Relaxed structures: Ga2BNP2

In Ga2BNP2, every Ga atom was replaced by Al or In. Each began in the structure of Ga2BNP2, and the atoms and the lattice relaxed within its symmetry.

Al2BNP2 (Cm), held on the lattice of Ga2BNP2, relaxed in r2SCAN (VASP):
{"group": "Cm", "cell": {"a": 11.244, "b": 3.408, "c": 4.889, "beta": 114.76}, "sites": [["Al", "2a", 0.1878, 0.5, 0.7172], ["Al", "2a", 0.342, 0, 0.2791], ["B", "2a", 0.4744, 0.5, 0.0104], ["N", "2a", 0.3495, 0.5, 0.0767], ["P", "2a", 0.1531, 0, 0.3741], ["P", "2a", 0.4932, 0, 0.7925]]}

Al2BNP2 (Cm), held on the lattice of Ga2BNP2, relaxed in PBEsol (VASP):
{"group": "Cm", "cell": {"a": 11.219, "b": 3.392, "c": 4.875, "beta": 114.81}, "sites": [["Al", "2a", 0.1878, 0.5, 0.7184], ["Al", "2a", 0.3424, 0, 0.2788], ["B", "2a", 0.4741, 0.5, 0.01], ["N", "2a", 0.3504, 0.5, 0.0775], ["P", "2a", 0.1522, 0, 0.3706], ["P", "2a", 0.4931, 0, 0.7947]]}
